Relaxed structures: Ba3PtAu2As3

In Ba3PtAu2As3, every As atom was replaced by P or Sb. Each began in the structure of Ba3PtAu2As3, and the atoms and the lattice relaxed within its symmetry.

Ba3PtAu2As3 (R32), relaxed in SCAN+rVV10 (VASP):
{"group": "R32", "cell": {"a": 7.619, "c": 14.155}, "sites": [["As", "9e", 0, 0.3239, 0.5], ["Au", "6c", 0, 0, 0.1657], ["Ba", "9d", 0, 0.6644, 0], ["Pt", "3b", 0, 0, 0.5]]}

Ba3PtAu2As3 (R32), relaxed in HSE03 (our DFT code):
{"group": "R32", "cell": {"a": 7.728, "c": 14.173}, "sites": [["As", "9e", 0, 0.3239, 0.5], ["Au", "6c", 0, 0, 0.1653], ["Ba", "9d", 0, 0.6623, 0], ["Pt", "3b", 0, 0, 0.5]]}

Ba3PtAu2P3 (R32), relaxed in PBEsol (our DFT code):
{"group": "R32", "cell": {"a": 7.389, "c": 13.929}, "sites": [["Au", "6c", 0, 0, 0.1656], ["Ba", "9d", 0, 0.6634, 0], ["P", "9e", 0, 0.3233, 0.5], ["Pt", "3b", 0, 0, 0.5]]}

Ba3PtAu2P3 (R32), relaxed in SCAN+rVV10 (VASP):
{"group": "R32", "cell": {"a": 7.381, "c": 14.108}, "sites": [["Au", "6c", 0, 0, 0.3342], ["Ba", "9e", 0, 0.664, 0.5], ["P", "9d", 0, 0.3222, 0], ["Pt", "3a", 0, 0, 0]]}

Ba3PtAu2P3 (R32), relaxed in HSE06 (our DFT code):
{"group": "R32", "cell": {"a": 7.466, "c": 14.076}, "sites": [["Au", "6c", 0, 0, 0.1655], ["Ba", "9d", 0, 0.663, 0], ["P", "9e", 0, 0.3224, 0.5], ["Pt", "3b", 0, 0, 0.5]]}

Ba3PtAu2Sb3 (R32), relaxed in PBEsol (our DFT code):
{"group": "R32", "cell": {"a": 8.04, "c": 14.388}, "sites": [["Au", "6c", 0, 0, 0.1655], ["Ba", "9d", 0, 0.6626, 0], ["Pt", "3b", 0, 0, 0.5], ["Sb", "9e", 0, 0.3268, 0.5]]}

Ba3PtAu2Sb3 (R32), relaxed in SCAN+rVV10 (VASP):
{"group": "R32", "cell": {"a": 7.99, "c": 14.631}, "sites": [["Au", "6c", 0, 0, 0.3344], ["Ba", "9e", 0, 0.6633, 0.5], ["Pt", "3a", 0, 0, 0], ["Sb", "9d", 0, 0.3262, 0]]}

Ba3PtAu2Sb3 (R32), relaxed in HSE03 (our DFT code):
{"group": "R32", "cell": {"a": 8.112, "c": 14.671}, "sites": [["Au", "6c", 0, 0, 0.1655], ["Ba", "9d", 0, 0.6624, 0], ["Pt", "3b", 0, 0, 0.5], ["Sb", "9e", 0, 0.3258, 0.5]]}

Ba3PtAu2Sb3 (R32), relaxed in HSE06 (our DFT code):
{"group": "R32", "cell": {"a": 8.104, "c": 14.663}, "sites": [["Au", "6c", 0, 0, 0.3345], ["Ba", "9e", 0, 0.6624, 0.5], ["Pt", "3a", 0, 0, 0], ["Sb", "9d", 0, 0.3259, 0]]}

Ba3PtAu2Sb3 (R32), held on the lattice of Ba3PtAu2As3, relaxed in r2SCAN (our DFT code):
{"group": "R32", "cell": {"a": 7.734, "c": 14.15}, "sites": [["Au", "6c", 0, 0, 0.1649], ["Ba", "9d", 0, 0.6631, 0], ["Pt", "3b", 0, 0, 0.5], ["Sb", "9e", 0, 0.3287, 0.5]]}

Ba3PtAu2Sb3 (R32), held on the lattice of Ba3PtAu2As3, relaxed in PBEsol (our DFT code):
{"group": "R32", "cell": {"a": 7.652, "c": 13.956}, "sites": [["Au", "6c", 0, 0, 0.1647], ["Ba", "9d", 0, 0.6628, 0], ["Pt", "3b", 0, 0, 0.5], ["Sb", "9e", 0, 0.3292, 0.5]]}

Ba3PtAu2Sb3 (R32), held on the lattice of Ba3PtAu2As3, relaxed in SCAN+rVV10 (VASP):
{"group": "R32", "cell": {"a": 7.62, "c": 14.155}, "sites": [["Au", "6c", 0, 0, 0.3347], ["Ba", "9e", 0, 0.6641, 0.5], ["Pt", "3a", 0, 0, 0], ["Sb", "9d", 0, 0.3286, 0]]}

Ba3PtAu2Sb3 (R32), held on the lattice of Ba3PtAu2As3, relaxed in HSE06 (our DFT code):
{"group": "R32", "cell": {"a": 7.721, "c": 14.162}, "sites": [["Au", "6c", 0, 0, 0.3351], ["Ba", "9e", 0, 0.6627, 0.5], ["Pt", "3a", 0, 0, 0], ["Sb", "9d", 0, 0.3286, 0]]}
